Magnetic moments of ZrNiGe (Pnma)

The starting structure is Materials Project mp-1102687.

VASP relaxed the atoms and the lattice in PBE, with PBE PAW potentials (Ni_pv, Ge_d, Zr_sv), a 520 eV cutoff, Gaussian smearing of 0.1 eV and 4×7×4 k-points along the computed cell's own vectors. The spins are collinear and spin–orbit coupling is left out, so no moment has an orbital part. An atom's moment is the part within a sphere round it, so the atoms' moments needn't add up to the cell's.

Computing times, on virtual CPUs of a shared Intel Xeon server
Method | k-points | Work | Runs | Total CPU time
PBE (VASP) | 4×7×4 | 1 cell of 12 atoms, relaxed | 9 | 6.9 h
A total includes any relaxation, mostly from another method's geometry, and further runs for band edges, spin states, other properties or references, whose cells and meshes can differ.

The PBE formation energy is against the pure elements, each relaxed by the same method, and has no fitted corrections. In a test on known compounds, such values lay typically 0.05 eV per atom from measured enthalpies, and over 0.18 in one case of ten. It doesn't show whether the crystal is stable against other compounds.

The crystal is orthorhombic (Pnma). Its 12-atom cell in JSON:
{"lattice_angstrom": [[6.5793, 0.0, 0.0], [0.0, 3.8919, 0.0], [0.0, 0.0, 7.3843]], "species": ["Ni", "Ni", "Ni", "Ni", "Ge", "Ge", "Ge", "Ge", "Zr", "Zr", "Zr", "Zr"], "fractional": [[0.1409, 0.25, 0.5625], [0.6409, 0.25, 0.9375], [0.8591, 0.75, 0.4375], [0.3591, 0.75, 0.0625], [0.7675, 0.25, 0.6142], [0.2675, 0.25, 0.8858], [0.2325, 0.75, 0.3858], [0.7325, 0.75, 0.1142], [0.0181, 0.25, 0.1899], [0.5181, 0.25, 0.3101], [0.9819, 0.75, 0.8101], [0.4819, 0.75, 0.6899]]}

Spin moments in μB, in the same order of atoms:
PBE: 0.00 0.00 0.00 0.00 0.00 0.00 0.00 0.00 0.00 0.00 0.00 0.00

Property | Method and value
Net spin moment of the 12-atom cell | PBE gives 0.00 μB
Formation energy | PBE gives −0.794 eV/atom
Volume | PBE gives 15.76 Å³ per atom

In PBE the state given has no atom with a moment of 0.1 μB or more, and no gap or one of under 0.1 eV. Its spins started with sizes of 1.5 μB on Ni. The crystal was first relaxed from a start with parallel spins, and two other patterns of signs were then tried at that geometry. Both ended with much the same moments as the first. An order that wasn't tried may lie lower. The relaxation kept the symmetry of the atoms and their starting spins. Any distortions of under 0.02 Å were then averaged out.